Relaxed structures: SrPt3Ga2

In SrPt3Ga2, every Ga atom was replaced by Si, Sn or Tl. Each began in the structure of SrPt3Ga2, and the atoms and the lattice relaxed within its symmetry.

SrPt3Ga2 (P6/mmm), relaxed in optB88-vdW (VASP):
{"group": "P6/mmm", "cell": {"a": 5.707, "c": 4.006}, "sites": [["Ga", "2c", "1/3", "2/3", 0], ["Pt", "3g", 0, 0.5, 0.5], ["Sr", "1a", 0, 0, 0]]}

SrPt3Ga2 (P6/mmm), relaxed in rSCAN (VASP):
{"group": "P6/mmm", "cell": {"a": 5.671, "c": 3.966}, "sites": [["Ga", "2c", "1/3", "2/3", 0], ["Pt", "3g", 0, 0.5, 0.5], ["Sr", "1a", 0, 0, 0]]}

SrPt3Ga2 (P6/mmm), relaxed in TM (VASP):
{"group": "P6/mmm", "cell": {"a": 5.606, "c": 3.985}, "sites": [["Ga", "2c", "1/3", "2/3", 0], ["Pt", "3g", 0, 0.5, 0.5], ["Sr", "1a", 0, 0, 0]]}

SrPt3Ga2 (P6/mmm), relaxed in HSEsol+SOC (our DFT code):
{"group": "P6/mmm", "cell": {"a": 5.629, "c": 3.902}, "sites": [["Ga", "2c", "1/3", "2/3", 0], ["Pt", "3g", 0, 0.5, 0.5], ["Sr", "1a", 0, 0, 0]]}

SrPt3Si2 (P6/mmm), relaxed in r2SCAN (our DFT code):
{"group": "P6/mmm", "cell": {"a": 5.76, "c": 3.699}, "sites": [["Pt", "3g", 0, 0.5, 0.5], ["Si", "2c", "1/3", "2/3", 0], ["Sr", "1a", 0, 0, 0]]}

SrPt3Si2 (P6/mmm), relaxed in PBEsol (our DFT code):
{"group": "P6/mmm", "cell": {"a": 5.679, "c": 3.732}, "sites": [["Pt", "3g", 0, 0.5, 0.5], ["Si", "2c", "1/3", "2/3", 0], ["Sr", "1a", 0, 0, 0]]}

SrPt3Si2 (P6/mmm), relaxed in optB88-vdW (VASP):
{"group": "P6/mmm", "cell": {"a": 5.831, "c": 3.716}, "sites": [["Pt", "3g", 0, 0.5, 0.5], ["Si", "2c", "1/3", "2/3", 0], ["Sr", "1a", 0, 0, 0]]}

SrPt3Si2 (P6/mmm), relaxed in rSCAN (VASP):
{"group": "P6/mmm", "cell": {"a": 5.779, "c": 3.691}, "sites": [["Pt", "3g", 0, 0.5, 0.5], ["Si", "2c", "1/3", "2/3", 0], ["Sr", "1a", 0, 0, 0]]}

SrPt3Si2 (P6/mmm), relaxed in TM (VASP):
{"group": "P6/mmm", "cell": {"a": 5.651, "c": 3.757}, "sites": [["Pt", "3g", 0, 0.5, 0.5], ["Si", "2c", "1/3", "2/3", 0], ["Sr", "1a", 0, 0, 0]]}

SrPt3Si2 (P6/mmm), relaxed in HSE06 (our DFT code):
{"group": "P6/mmm", "cell": {"a": 5.627, "c": 3.8}, "sites": [["Pt", "3g", 0, 0.5, 0.5], ["Si", "2c", "1/3", "2/3", 0], ["Sr", "1a", 0, 0, 0]]}

SrPt3Si2 (P6/mmm), relaxed in HSEsol+SOC (our DFT code):
{"group": "P6/mmm", "cell": {"a": 5.562, "c": 3.788}, "sites": [["Pt", "3g", 0, 0.5, 0.5], ["Si", "2c", "1/3", "2/3", 0], ["Sr", "1a", 0, 0, 0]]}

SrPt3Sn2 (P6/mmm), unstable to distortion according to a learned potential, relaxed in PBEsol (our DFT code):
{"group": "P6/mmm", "cell": {"a": 5.81, "c": 4.255}, "sites": [["Pt", "3g", 0, 0.5, 0.5], ["Sn", "2c", "1/3", "2/3", 0], ["Sr", "1a", 0, 0, 0]]}

SrPt3Sn2 (P6/mmm), unstable to distortion according to a learned potential, relaxed in optB88-vdW (VASP):
{"group": "P6/mmm", "cell": {"a": 5.992, "c": 4.227}, "sites": [["Pt", "3g", 0, 0.5, 0.5], ["Sn", "2c", "1/3", "2/3", 0], ["Sr", "1a", 0, 0, 0]]}

SrPt3Sn2 (P6/mmm), unstable to distortion according to a learned potential, relaxed in rSCAN (VASP):
{"group": "P6/mmm", "cell": {"a": 5.945, "c": 4.181}, "sites": [["Pt", "3g", 0, 0.5, 0.5], ["Sn", "2c", "1/3", "2/3", 0], ["Sr", "1a", 0, 0, 0]]}

SrPt3Sn2 (P6/mmm), unstable to distortion according to a learned potential, relaxed in TM (VASP):
{"group": "P6/mmm", "cell": {"a": 5.785, "c": 4.281}, "sites": [["Pt", "3g", 0, 0.5, 0.5], ["Sn", "2c", "1/3", "2/3", 0], ["Sr", "1a", 0, 0, 0]]}

SrPt3Sn2 (P6/mmm), unstable to distortion according to a learned potential, relaxed in HSE06 (our DFT code):
{"group": "P6/mmm", "cell": {"a": 5.912, "c": 4.202}, "sites": [["Pt", "3g", 0, 0.5, 0.5], ["Sn", "2c", "1/3", "2/3", 0], ["Sr", "1a", 0, 0, 0]]}

SrPt3Sn2 (P6/mmm), unstable to distortion according to a learned potential, relaxed in HSEsol+SOC (our DFT code):
{"group": "P6/mmm", "cell": {"a": 5.804, "c": 4.2}, "sites": [["Pt", "3g", 0, 0.5, 0.5], ["Sn", "2c", "1/3", "2/3", 0], ["Sr", "1a", 0, 0, 0]]}

SrPt3Tl2 (P6/mmm), unstable to distortion according to a learned potential, relaxed in PBEsol (our DFT code):
{"group": "P6/mmm", "cell": {"a": 5.761, "c": 4.427}, "sites": [["Pt", "3g", 0, 0.5, 0.5], ["Sr", "1a", 0, 0, 0], ["Tl", "2c", "1/3", "2/3", 0]]}

SrPt3Tl2 (P6/mmm), unstable to distortion according to a learned potential, relaxed in optB88-vdW (VASP):
{"group": "P6/mmm", "cell": {"a": 5.856, "c": 4.503}, "sites": [["Pt", "3g", 0, 0.5, 0.5], ["Sr", "1a", 0, 0, 0], ["Tl", "2c", "1/3", "2/3", 0]]}

SrPt3Tl2 (P6/mmm), unstable to distortion according to a learned potential, relaxed in rSCAN (VASP):
{"group": "P6/mmm", "cell": {"a": 5.834, "c": 4.439}, "sites": [["Pt", "3g", 0, 0.5, 0.5], ["Sr", "1a", 0, 0, 0], ["Tl", "2c", "1/3", "2/3", 0]]}

SrPt3Tl2 (P6/mmm), unstable to distortion according to a learned potential, relaxed in TM (VASP):
{"group": "P6/mmm", "cell": {"a": 5.764, "c": 4.443}, "sites": [["Pt", "3g", 0, 0.5, 0.5], ["Sr", "1a", 0, 0, 0], ["Tl", "2c", "1/3", "2/3", 0]]}

SrPt3Tl2 (P6/mmm), unstable to distortion according to a learned potential, relaxed in HSE06 (our DFT code):
{"group": "P6/mmm", "cell": {"a": 5.849, "c": 4.398}, "sites": [["Pt", "3g", 0, 0.5, 0.5], ["Sr", "1a", 0, 0, 0], ["Tl", "2c", "1/3", "2/3", 0]]}

SrPt3Tl2 (P6/mmm), unstable to distortion according to a learned potential, relaxed in HSEsol+SOC (our DFT code):
{"group": "P6/mmm", "cell": {"a": 5.785, "c": 4.328}, "sites": [["Pt", "3g", 0, 0.5, 0.5], ["Sr", "1a", 0, 0, 0], ["Tl", "2c", "1/3", "2/3", 0]]}

SrPt3Si2 (P6/mmm), held on the lattice of SrPt3Ga2, relaxed in r2SCAN (our DFT code):
{"group": "P6/mmm", "cell": {"a": 5.665, "c": 3.964}, "sites": [["Pt", "3g", 0, 0.5, 0.5], ["Si", "2c", "1/3", "2/3", 0], ["Sr", "1a", 0, 0, 0]]}

SrPt3Si2 (P6/mmm), held on the lattice of SrPt3Ga2, relaxed in PBEsol (our DFT code):
{"group": "P6/mmm", "cell": {"a": 5.612, "c": 3.972}, "sites": [["Pt", "3g", 0, 0.5, 0.5], ["Si", "2c", "1/3", "2/3", 0], ["Sr", "1a", 0, 0, 0]]}

SrPt3Si2 (P6/mmm), held on the lattice of SrPt3Ga2, relaxed in optB88-vdW (VASP):
{"group": "P6/mmm", "cell": {"a": 5.707, "c": 4.006}, "sites": [["Pt", "3g", 0, 0.5, 0.5], ["Si", "2c", "1/3", "2/3", 0], ["Sr", "1a", 0, 0, 0]]}

SrPt3Si2 (P6/mmm), held on the lattice of SrPt3Ga2, relaxed in rSCAN (VASP):
{"group": "P6/mmm", "cell": {"a": 5.671, "c": 3.966}, "sites": [["Pt", "3g", 0, 0.5, 0.5], ["Si", "2c", "1/3", "2/3", 0], ["Sr", "1a", 0, 0, 0]]}

SrPt3Si2 (P6/mmm), held on the lattice of SrPt3Ga2, relaxed in TM (VASP):
{"group": "P6/mmm", "cell": {"a": 5.606, "c": 3.985}, "sites": [["Pt", "3g", 0, 0.5, 0.5], ["Si", "2c", "1/3", "2/3", 0], ["Sr", "1a", 0, 0, 0]]}

SrPt3Si2 (P6/mmm), held on the lattice of SrPt3Ga2, relaxed in HSE06 (our DFT code):
{"group": "P6/mmm", "cell": {"a": 5.7, "c": 3.926}, "sites": [["Pt", "3g", 0, 0.5, 0.5], ["Si", "2c", "1/3", "2/3", 0], ["Sr", "1a", 0, 0, 0]]}

SrPt3Si2 (P6/mmm), held on the lattice of SrPt3Ga2, relaxed in HSEsol+SOC (our DFT code):
{"group": "P6/mmm", "cell": {"a": 5.629, "c": 3.903}, "sites": [["Pt", "3g", 0, 0.5, 0.5], ["Si", "2c", "1/3", "2/3", 0], ["Sr", "1a", 0, 0, 0]]}
